Relaxed structures: Fe2CoNi

In Fe2CoNi, every Fe atom was replaced by Cu or Pt. Each began in the structure of Fe2CoNi, and the atoms and the lattice relaxed within its symmetry.

Pt2CoNi (I-4m2), held on the lattice of Fe2CoNi, spin-polarized, relaxed in PBEsol (VASP):
{"group": "I-4m2", "cell": {"a": 3.468, "c": 7.196}, "sites": [["Co", "2a", 0, 0, 0], ["Ni", "2d", 0, 0.5, 0.75], ["Pt", "2b", 0, 0, 0.5], ["Pt", "2c", 0, 0.5, 0.25]]}
